Relaxed structures: AlBiS2

Films of AlBiS2 were cut with (001), (010) or (110) faces. Each has the bulk's composition, and bare surfaces. Indices refer to the conventional cell of the ordered crystal (P2/c). On the hexagonal axes of the simpler crystal in which Al and Bi aren't told apart, (010) is of the type {11-20}. The in-plane lattice was held at the bulk's, and all atoms relaxed.

AlBiS2 (P2/c), relaxed in PBEsol:
{"group": "P2/c", "cell": {"a": 8.388, "b": 3.497, "c": 6.069, "beta": 103.69}, "sites": [["Al", "2f", 0.5, 0.2499, 0.75], ["Bi", "2e", 0, 0.2139, 0.25], ["S", "4g", 0.3402, 0.248, 0.3645]]}

The (001) surface of AlBiS2 (P2/c), 11.8 Å film, relaxed in r2SCAN:
16
Lattice="8.429 0 0 0 3.5184 0 0 0 23.1808" pbc="T T F"
S 3.792 0.799 6.417
Bi 1.221 0.675 7.127
Al 5.027 2.587 7.391
S 6.649 0.848 7.732
S 4.405 2.632 9.597
Bi 1.655 2.902 10.01
Al 5.981 0.866 10.072
S 7.446 2.646 10.716
S 5.321 0.872 12.464
Al 6.786 2.653 13.109
Bi 2.683 0.617 13.171
S 8.363 0.886 13.584
S 6.118 2.67 15.449
Al 7.741 0.931 15.79
Bi 3.118 2.843 16.054
S 0.547 2.719 16.764

The (001) surface of AlBiS2 (P2/c), 11.8 Å film, relaxed in PBEsol:
16
Lattice="8.3893 0 0 0 3.4984 0 0 0 23.1808" pbc="T T F"
S 3.759 0.821 6.449
Bi 1.194 0.73 7.209
Al 4.997 2.587 7.411
S 6.634 0.849 7.748
S 4.379 2.622 9.621
Al 5.956 0.865 10.079
Bi 1.657 2.846 10.052
S 7.421 2.63 10.726
S 5.286 0.869 12.455
Bi 2.661 0.653 13.129
Al 6.751 2.633 13.102
S 8.328 0.876 13.56
S 6.073 2.649 15.432
Al 7.71 0.911 15.77
Bi 3.124 2.768 15.972
S 0.559 2.678 16.732

The (010) surface of AlBiS2 (P2/c), 10.5 Å film, relaxed in r2SCAN:
24
Lattice="6.1189 0.0033 0 -2.0055 8.1869 0 0 0 21.7468" pbc="T T F"
S 1.767 2.884 6.305
S -0.713 5.304 6.305
Bi 1.53 0.001 6.593
Al 3.586 4.096 6.908
Al 0.527 4.094 7.995
Bi 4.589 0.002 8.084
S 4.719 2.737 8.324
S 2.454 5.455 8.324
Bi 1.53 0.001 9.71
S 1.589 2.815 9.898
S -0.535 5.373 9.898
Al 3.586 4.096 10.123
Al 0.527 4.094 11.624
S 4.649 2.817 11.849
S 2.524 5.375 11.849
Bi 4.589 0.002 12.037
S 1.659 2.735 13.423
S -0.605 5.453 13.423
Bi 1.53 0.001 13.663
Al 3.586 4.096 13.752
Al 0.527 4.094 14.839
Bi 4.589 0.002 15.154
S 4.826 2.886 15.441
S 2.346 5.306 15.441

The (010) surface of AlBiS2 (P2/c), 10.5 Å film, relaxed in PBEsol:
24
Lattice="6.0652 0.0007 0 -1.9914 8.1495 0 0 0 21.7468" pbc="T T F"
S 1.732 2.852 6.326
S -0.691 5.297 6.326
Bi 1.516 0 6.657
Al 3.553 4.075 6.924
Al 0.521 4.075 8.017
Bi 4.549 0.001 8.117
S 4.672 2.713 8.354
S 2.435 5.437 8.354
Bi 1.516 0 9.775
S 1.566 2.791 9.898
S -0.524 5.359 9.898
Al 3.553 4.075 10.123
Al 0.521 4.075 11.624
S 4.598 2.791 11.849
S 2.508 5.36 11.849
Bi 4.549 0.001 11.972
S 1.639 2.713 13.393
S -0.598 5.437 13.393
Bi 1.516 0 13.629
Al 3.553 4.075 13.73
Al 0.521 4.075 14.823
Bi 4.549 0.001 15.09
S 4.765 2.853 15.421
S 2.342 5.298 15.421

The (110) surface of AlBiS2 (P2/c), 9.6 Å film, relaxed in r2SCAN:
24
Lattice="6.1189 0.003 0 -2.0055 8.9109 0 0 0 22.0521" pbc="T T F"
S -0.969 5.757 6.123
Bi 4.35 0.175 7.049
S 1.686 3.638 7.177
Al 3.5 4.968 7.315
Al 0.223 5.446 8.014
S 2.221 6.734 8.073
Bi 1.741 1.12 8.444
S 4.651 4.303 9.181
S -0.634 7.346 9.549
Bi 4.473 1.412 9.906
Al 3.639 6.176 10.47
S 1.646 4.998 10.762
S 2.47 8.077 11.29
Al 0.477 6.899 11.582
Bi 1.648 2.752 12.146
S 4.749 5.729 12.503
S -0.536 8.771 12.871
Bi 4.38 3.044 13.608
S 1.895 6.34 13.979
Al 3.893 7.629 14.038
Al 0.616 8.106 14.737
S 4.435 0.526 14.875
Bi 1.771 3.989 15.003
S -1.035 7.315 15.929

The (110) surface of AlBiS2 (P2/c), 9.6 Å film, relaxed in PBEsol:
24
Lattice="6.0652 0.0006 0 -1.9914 8.8687 0 0 0 22.0521" pbc="T T F"
S -0.731 5.716 6.301
Bi 4.587 0.229 7.227
S 1.779 3.606 7.242
Al 3.619 4.916 7.382
S 2.394 6.731 8.205
Al 0.38 5.389 8.291
Bi 1.855 1.123 8.477
S 4.652 4.228 9.298
S -0.539 7.324 9.586
Bi 4.538 1.468 10.074
Al 3.602 6.178 10.393
S 1.574 4.979 10.642
S 2.5 8.031 11.41
Al 0.473 6.832 11.659
Bi 1.527 2.673 11.978
S 4.613 5.686 12.466
S -0.577 8.782 12.754
Bi 4.21 3.019 13.575
S 1.681 6.279 13.847
Al 3.694 7.621 13.761
Al 0.455 8.094 14.671
S 4.286 0.535 14.81
Bi 1.479 3.913 14.825
S -1.26 7.293 15.751
